Relaxed structures: PbCdSeTe

One point defect at a time was put into strained PbCdSeTe: Te-on-Se antisite; Pb vacancy. The perfect cell has 28 atoms. Its lattice was held, and the atoms relaxed.

PbCdSeTe (R3m), under -0.5% of biaxial strain in the (0001) plane, relaxed in PBE (VASP):
{"group": "R3m", "cell": {"a": 4.331, "c": 21.461}, "sites": [["Cd", "3a", 0, 0, 0.7442], ["Pb", "3a", 0, 0, 0.2548], ["Se", "3a", 0, 0, 0.0082], ["Te", "3a", 0, 0, 0.4929]]}

A neutral Te-on-Se antisite in PbCdSeTe (R3m), under -0.5% of biaxial strain in the (0001) plane, 28-atom cell, relaxed in PBE (VASP):
{"group": "R3", "cell": {"a": 11.459, "c": 21.461}, "sites": [["Cd", "3a", 0, 0, 0.2566], ["Cd", "9b", 0.0526, 0.8033, 0.9211], ["Cd", "9b", 0.1427, 0.4297, 0.2558], ["Pb", "3a", 0, 0, 0.7452], ["Pb", "9b", 0.0463, 0.809, 0.4118], ["Pb", "9b", 0.1375, 0.4192, 0.747], ["Se", "9b", 0.0452, 0.8088, 0.6595], ["Se", "9b", 0.1404, 0.4307, 0.9914], ["Te", "3a", 0, 0, 0.5084], ["Te", "3a", 0, 0, 0.9902], ["Te", "9b", 0.0483, 0.8117, 0.1733], ["Te", "9b", 0.146, 0.4261, 0.5068]]}

A neutral Pb vacancy in PbCdSeTe (R3m), under -0.5% of biaxial strain in the (0001) plane, 28-atom cell, relaxed in PBE (VASP):
{"group": "R3", "cell": {"a": 11.459, "c": 21.461}, "sites": [["Cd", "3a", 0, 0, 0.1137], ["Cd", "9b", 0.0427, 0.8045, 0.7799], ["Cd", "9b", 0.1398, 0.4317, 0.1136], ["Pb", "9b", 0.0523, 0.8096, 0.2694], ["Pb", "9b", 0.1437, 0.4235, 0.6016], ["Se", "3a", 0, 0, 0.8503], ["Se", "9b", 0.0353, 0.795, 0.5127], ["Se", "9b", 0.1497, 0.4341, 0.8508], ["Te", "3a", 0, 0, 0.365], ["Te", "9b", 0.0477, 0.8146, 0.0257], ["Te", "9b", 0.1344, 0.4266, 0.3691]]}
